Relaxed structures: MgCrO4

One point defect at a time was put into MgCrO4: O vacancy (site 2 of 5); Mg vacancy (site 2 of 2); O interstitial. The perfect cell has 24 atoms. Its lattice was held, and the atoms relaxed.

MgCrO4 (C2/m), relaxed in HSE06:
{"group": "C2/m", "cell": {"a": 9.925, "b": 9.144, "c": 6.739, "beta": 103.55}, "sites": [["Cr", "4h", 0, 0.2558, 0.5], ["Cr", "4i", 0.2241, 0.5, 0.0892], ["Mg", "4g", 0, 0.1807, 0], ["Mg", "4i", 0.2041, 0, 0.3647], ["O", "4i", 0.1439, 0, 0.0376], ["O", "4i", 0.2153, 0, 0.6694], ["O", "8j", 0.0442, 0.1567, 0.3182], ["O", "8j", 0.131, 0.3532, 0.6016], ["O", "8j", 0.1362, 0.3545, 0.0245]]}

MgCrO4 (C2/m), relaxed in PBEsol:
{"group": "C2/m", "cell": {"a": 9.928, "b": 9.146, "c": 6.748, "beta": 103.76}, "sites": [["Cr", "4h", 0, 0.2549, 0.5], ["Cr", "4i", 0.2244, 0.5, 0.088], ["Mg", "4g", 0, 0.1805, 0], ["Mg", "4i", 0.2045, 0, 0.3644], ["O", "4i", 0.1426, 0, 0.0376], ["O", "4i", 0.2144, 0, 0.6677], ["O", "8j", 0.0444, 0.1554, 0.3166], ["O", "8j", 0.1327, 0.3535, 0.6038], ["O", "8j", 0.1356, 0.3526, 0.0214]]}

MgCrO4 (C2/m), relaxed in r2SCAN:
{"group": "C2/m", "cell": {"a": 9.921, "b": 9.125, "c": 6.743, "beta": 103.9}, "sites": [["Cr", "4h", 0, 0.255, 0.5], ["Cr", "4i", 0.2246, 0.5, 0.0892], ["Mg", "4g", 0, 0.1806, 0], ["Mg", "4i", 0.2044, 0, 0.3641], ["O", "4i", 0.143, 0, 0.0374], ["O", "4i", 0.2135, 0, 0.6667], ["O", "8j", 0.0441, 0.1556, 0.3166], ["O", "8j", 0.133, 0.3532, 0.6038], ["O", "8j", 0.136, 0.3524, 0.0233]]}

A neutral O vacancy (site 2 of 5) in MgCrO4 (C2/m), 24-atom cell, spin-polarized, relaxed in HSE06:
23
Lattice="-1.593 0 6.5478 4.9626 -4.5721 0.0107 4.9626 4.5721 0.0107" pbc="T T T"
O 6.232 -1.318 0.254
O 1.305 0 0.275
O 6.232 1.318 0.254
Cr 7.035 0 0.642
O 4.913 -3.136 2.139
O 4.913 3.136 2.139
Mg 1.463 0 2.235
O 7.293 0 2.223
O 2.973 -1.344 2.668
O 2.973 1.344 2.668
Cr 4.163 -2.225 3.302
Cr 4.163 2.225 3.302
O 5.291 -1.327 3.969
O 5.291 1.327 3.969
Mg 6.885 0 4.204
O 3.527 -3.198 4.468
O 3.527 3.198 4.468
O 2.033 -1.496 6.111
O 2.033 1.496 6.111
Cr 1.394 0 6.191
O 6.926 0 6.315
Mg 3.381 -2.945 6.547
Mg 3.381 2.945 6.547

A neutral O vacancy (site 2 of 5) in MgCrO4 (C2/m), 24-atom cell, spin-polarized, relaxed in PBEsol:
23
Lattice="-1.6062 0 6.5541 4.964 -4.5728 0.001 4.964 4.5728 0.001" pbc="T T T"
O 6.225 -1.336 0.234
O 6.225 1.336 0.234
O 1.297 0 0.265
Cr 7.038 0 0.627
O 4.918 -3.15 2.119
O 4.918 3.15 2.119
Mg 1.473 0 2.245
O 7.304 0 2.225
O 2.965 -1.343 2.647
O 2.965 1.343 2.647
Cr 4.163 -2.233 3.298
Cr 4.163 2.233 3.298
O 5.305 -1.325 3.978
O 5.305 1.325 3.978
Mg 6.881 0 4.197
O 3.512 -3.206 4.481
O 3.512 3.206 4.481
O 2.01 -1.497 6.103
O 2.01 1.497 6.103
Cr 1.353 0 6.164
O 6.927 0 6.31
Mg 3.366 -2.944 6.55
Mg 3.366 2.944 6.55

A neutral O vacancy (site 2 of 5) in MgCrO4 (C2/m), 24-atom cell, spin-polarized, relaxed in r2SCAN:
23
Lattice="-1.613 0 6.5473 4.9603 -4.5626 -0.005 4.9603 4.5626 -0.005" pbc="T T T"
O 6.221 -1.333 0.232
O 6.221 1.333 0.232
O 1.3 0 0.269
Cr 7.032 0 0.622
O 4.907 -3.141 2.112
O 4.907 3.141 2.112
Mg 1.463 0 2.239
O 7.3 0 2.216
O 2.952 -1.344 2.645
O 2.952 1.344 2.645
Cr 4.155 -2.227 3.289
Cr 4.155 2.227 3.289
O 5.298 -1.322 3.963
O 5.298 1.322 3.963
Mg 6.873 0 4.184
O 3.514 -3.202 4.47
O 3.514 3.202 4.47
O 1.998 -1.504 6.083
Cr 1.347 0 6.142
O 1.998 1.504 6.083
O 6.91 0 6.293
Mg 3.355 -2.938 6.536
Mg 3.355 2.938 6.536

A neutral Mg vacancy (site 2 of 2) in MgCrO4 (C2/m), 24-atom cell, spin-polarized, relaxed in HSE06:
23
Lattice="-1.593 0 6.5478 4.9626 -4.5721 0.0107 4.9626 4.5721 0.0107" pbc="T T T"
Mg 4.965 -2.913 0.033
Mg 4.965 2.913 0.033
O 1.29 0 0.101
O 6.259 -1.324 0.175
O 6.259 1.324 0.175
Cr 7.055 0 0.578
O 4.72 -2.949 2.06
O 7.307 0 2.15
O 4.72 2.949 2.06
O 3.085 -1.085 2.739
O 3.085 1.085 2.739
Cr 4.187 -2.095 3.305
Cr 4.187 2.095 3.305
O 5.406 -1.227 3.945
O 5.406 1.227 3.945
Mg 7.068 0 4.165
O 1.119 0 4.351
O 3.466 -3.047 4.489
O 3.466 3.047 4.489
Cr 1.208 0 6.032
O 6.975 0 6.302
O 1.965 -1.362 6.36
O 1.965 1.362 6.36

A neutral Mg vacancy (site 2 of 2) in MgCrO4 (C2/m), 24-atom cell, spin-polarized, relaxed in PBEsol:
23
Lattice="-1.6062 0 6.5541 4.964 -4.5728 0.001 4.964 4.5728 0.001" pbc="T T T"
Mg 4.977 -2.93 0.021
O 1.279 0 0.047
Mg 4.977 2.93 0.021
O 6.257 -1.34 0.152
O 6.257 1.34 0.152
Cr 7.06 0 0.566
O 4.715 -2.987 2.053
O 4.715 2.987 2.053
O 7.306 0 2.16
O 3.074 -1.074 2.696
O 3.074 1.074 2.696
Cr 4.176 -2.106 3.3
Cr 4.176 2.106 3.3
O 5.4 -1.248 3.961
O 5.4 1.248 3.961
Mg 7.02 0 4.158
O 1.138 0 4.377
O 3.407 -3.047 4.478
O 3.407 3.047 4.478
Cr 1.233 0 5.977
O 6.964 0 6.288
O 2.005 -1.379 6.419
O 2.005 1.379 6.419

A neutral Mg vacancy (site 2 of 2) in MgCrO4 (C2/m), 24-atom cell, spin-polarized, relaxed in r2SCAN:
23
Lattice="-1.613 0 6.5473 4.9603 -4.5626 -0.005 4.9603 4.5626 -0.005" pbc="T T T"
Mg 4.979 -2.921 0.023
Mg 4.979 2.921 0.023
O 1.298 0 0.067
O 6.26 -1.34 0.158
O 6.26 1.34 0.158
Cr 7.057 0 0.57
O 4.711 -2.981 2.045
O 4.711 2.981 2.045
O 7.301 0 2.161
O 3.049 -1.091 2.695
O 3.049 1.091 2.695
Cr 4.165 -2.108 3.29
Cr 4.165 2.108 3.29
O 5.388 -1.245 3.946
O 5.388 1.245 3.946
Mg 7.012 0 4.155
O 1.113 0 4.337
O 3.421 -3.052 4.478
O 3.421 3.052 4.478
Cr 1.215 0 5.967
O 6.956 0 6.283
O 1.983 -1.383 6.352
O 1.983 1.383 6.352

A neutral O interstitial in MgCrO4 (C2/m), 24-atom cell, relaxed in HSE06:
25
Lattice="-1.593 0 6.5478 4.9626 -4.5721 0.0107 4.9626 4.5721 0.0107" pbc="T T T"
Mg 4.99 2.883 0.035
O 6.293 -1.349 0.228
O 6.305 1.301 0.208
O 1.381 -0.003 0.251
Cr 7.079 -0.027 0.634
O 4.889 -3.088 2.045
O 4.844 3.132 2.096
O 7.316 -0.023 2.217
Mg 1.399 0.023 2.388
O 2.649 -1.683 2.453
O 3.151 1.175 2.692
Cr 3.909 -2.334 3.151
Cr 4.235 2.178 3.312
O 4.551 -0.869 3.687
O 5.463 1.401 3.96
O 5.62 -1.623 4.17
Mg 6.953 -0.102 4.214
O 1.088 -0.024 4.384
O 3.42 -3.201 4.467
O 3.501 3.066 4.508
Cr 1.301 -0.016 5.967
O 6.992 -0.03 6.348
O 2.071 -1.347 6.391
O 2.08 1.302 6.402
Mg 3.393 -2.925 6.524

A neutral O interstitial in MgCrO4 (C2/m), 24-atom cell, relaxed in PBEsol:
25
Lattice="-1.6062 0 6.5541 4.964 -4.5728 0.001 4.964 4.5728 0.001" pbc="T T T"
Mg 4.995 2.883 0.026
O 1.373 -0.018 0.248
O 6.311 1.318 0.174
O 6.334 -1.363 0.284
Cr 7.115 -0.001 0.642
O 4.9 -3.109 2.014
O 4.824 3.126 2.081
O 7.386 0.078 2.246
O 2.581 -1.667 2.398
Mg 1.374 0.028 2.386
O 3.118 1.149 2.677
Cr 3.831 -2.386 3.088
Cr 4.212 2.166 3.308
O 4.557 -0.928 3.617
O 5.447 1.364 3.97
O 5.626 -1.612 4.165
Mg 6.949 -0.076 4.223
O 1.063 -0.043 4.375
O 3.41 -3.196 4.491
O 3.472 3.067 4.51
Cr 1.288 -0.017 5.973
O 7.007 -0.02 6.345
O 2.093 -1.348 6.409
O 2.059 1.334 6.402
Mg 3.415 -2.911 6.518

A neutral O interstitial in MgCrO4 (C2/m), 24-atom cell, relaxed in r2SCAN:
25
Lattice="-1.613 0 6.5473 4.9603 -4.5626 -0.005 4.9603 4.5626 -0.005" pbc="T T T"
Mg 4.985 2.879 0.02
O 6.308 -1.364 0.227
O 1.37 -0.011 0.246
O 6.298 1.316 0.173
Cr 7.088 -0.014 0.619
O 4.886 -3.095 2.013
O 4.821 3.128 2.071
O 7.34 0.021 2.22
O 2.594 -1.668 2.411
Mg 1.381 0.028 2.379
O 3.127 1.147 2.672
Cr 3.857 -2.354 3.105
Cr 4.216 2.169 3.299
O 4.562 -0.897 3.645
O 5.462 1.39 3.959
O 5.639 -1.627 4.16
Mg 6.937 -0.081 4.2
O 1.056 -0.039 4.363
O 3.408 -3.195 4.472
O 3.473 3.064 4.5
Cr 1.275 -0.016 5.959
O 6.98 -0.022 6.324
O 2.064 -1.353 6.396
O 2.049 1.327 6.391
Mg 3.383 -2.912 6.507
